Relaxed structures: Pb6SeTe5

In Pb6SeTe5, one Pb atom in 18 (site 3 of 3) was replaced by Sb or Bi. All runs used one cell of 36 atoms, in which the atoms and the lattice relaxed.

Pb6SeTe5 (P-3m1), relaxed in PBEsol (VASP):
{"group": "P-3m1", "cell": {"a": 4.52, "c": 22.112}, "sites": [["Pb", "2c", 0, 0, 0.2551], ["Pb", "2d", "1/3", "2/3", 0.085], ["Pb", "2d", "1/3", "2/3", 0.5744], ["Se", "1b", 0, 0, 0.5], ["Te", "1a", 0, 0, 0], ["Te", "2d", "1/3", "2/3", 0.34], ["Te", "2d", "1/3", "2/3", 0.8301]]}

Sb substituting for Pb (site 3 of 3) in Pb6SeTe5 (P-3m1), 1 in 18, spin-polarized, relaxed in r2SCAN (VASP):
{"group": "P31m", "cell": {"a": 7.934, "c": 22.315}, "sites": [["Pb", "1a", 0, 0, 0.0858], ["Pb", "2b", "1/3", "2/3", 0.0866], ["Pb", "2b", "1/3", "2/3", 0.5743], ["Pb", "3c", 0, 0.334, 0.2571], ["Pb", "3c", 0, 0.3355, 0.7445], ["Pb", "3c", 0, 0.6671, 0.4276], ["Pb", "3c", 0, 0.6674, 0.9155], ["Sb", "1a", 0, 0, 0.5762], ["Se", "3c", 0, 0.3188, 0.5025], ["Te", "1a", 0, 0, 0.3417], ["Te", "1a", 0, 0, 0.8265], ["Te", "2b", "1/3", "2/3", 0.341], ["Te", "2b", "1/3", "2/3", 0.8271], ["Te", "3c", 0, 0.3331, 0.9984], ["Te", "3c", 0, 0.6669, 0.1698], ["Te", "3c", 0, 0.6778, 0.6552]]}

Sb substituting for Pb (site 3 of 3) in Pb6SeTe5 (P-3m1), 1 in 18, spin-polarized, relaxed in PBEsol (VASP):
{"group": "P31m", "cell": {"a": 7.791, "c": 22.215}, "sites": [["Pb", "1a", 0, 0, 0.0853], ["Pb", "2b", "1/3", "2/3", 0.0856], ["Pb", "2b", "1/3", "2/3", 0.5741], ["Pb", "3c", 0, 0.3331, 0.2557], ["Pb", "3c", 0, 0.3358, 0.7446], ["Pb", "3c", 0, 0.6649, 0.4263], ["Pb", "3c", 0, 0.6673, 0.9152], ["Sb", "1a", 0, 0, 0.5754], ["Se", "3c", 0, 0.3169, 0.5032], ["Te", "1a", 0, 0, 0.3425], ["Te", "1a", 0, 0, 0.8273], ["Te", "2b", "1/3", "2/3", 0.341], ["Te", "2b", "1/3", "2/3", 0.8284], ["Te", "3c", 0, 0.3332, 0.9992], ["Te", "3c", 0, 0.6667, 0.1702], ["Te", "3c", 0, 0.6776, 0.6561]]}

Bi substituting for Pb (site 3 of 3) in Pb6SeTe5 (P-3m1), 1 in 18, relaxed in r2SCAN (VASP):
{"group": "P31m", "cell": {"a": 7.906, "c": 22.586}, "sites": [["Bi", "1a", 0, 0, 0.5759], ["Pb", "1a", 0, 0, 0.0858], ["Pb", "2b", "1/3", "2/3", 0.0863], ["Pb", "2b", "1/3", "2/3", 0.5747], ["Pb", "3c", 0, 0.3333, 0.7464], ["Pb", "3c", 0, 0.3346, 0.2558], ["Pb", "3c", 0, 0.6664, 0.9164], ["Pb", "3c", 0, 0.6681, 0.4255], ["Se", "3c", 0, 0.3211, 0.5012], ["Te", "1a", 0, 0, 0.3409], ["Te", "1a", 0, 0, 0.828], ["Te", "2b", "1/3", "2/3", 0.34], ["Te", "2b", "1/3", "2/3", 0.8281], ["Te", "3c", 0, 0.333, 0.9989], ["Te", "3c", 0, 0.6667, 0.1695], ["Te", "3c", 0, 0.6733, 0.6567]]}

Bi substituting for Pb (site 3 of 3) in Pb6SeTe5 (P-3m1), 1 in 18, relaxed in PBEsol (VASP):
{"group": "P31m", "cell": {"a": 7.787, "c": 22.318}, "sites": [["Bi", "1a", 0, 0, 0.5755], ["Pb", "1a", 0, 0, 0.0852], ["Pb", "2b", "1/3", "2/3", 0.0856], ["Pb", "2b", "1/3", "2/3", 0.5743], ["Pb", "3c", 0, 0.3336, 0.746], ["Pb", "3c", 0, 0.3337, 0.255], ["Pb", "3c", 0, 0.6662, 0.425], ["Pb", "3c", 0, 0.6666, 0.9158], ["Se", "3c", 0, 0.3224, 0.5016], ["Te", "1a", 0, 0, 0.3413], ["Te", "1a", 0, 0, 0.8288], ["Te", "2b", "1/3", "2/3", 0.3403], ["Te", "2b", "1/3", "2/3", 0.8289], ["Te", "3c", 0, 0.3331, 0.9994], ["Te", "3c", 0, 0.6668, 0.1699], ["Te", "3c", 0, 0.6725, 0.6577]]}
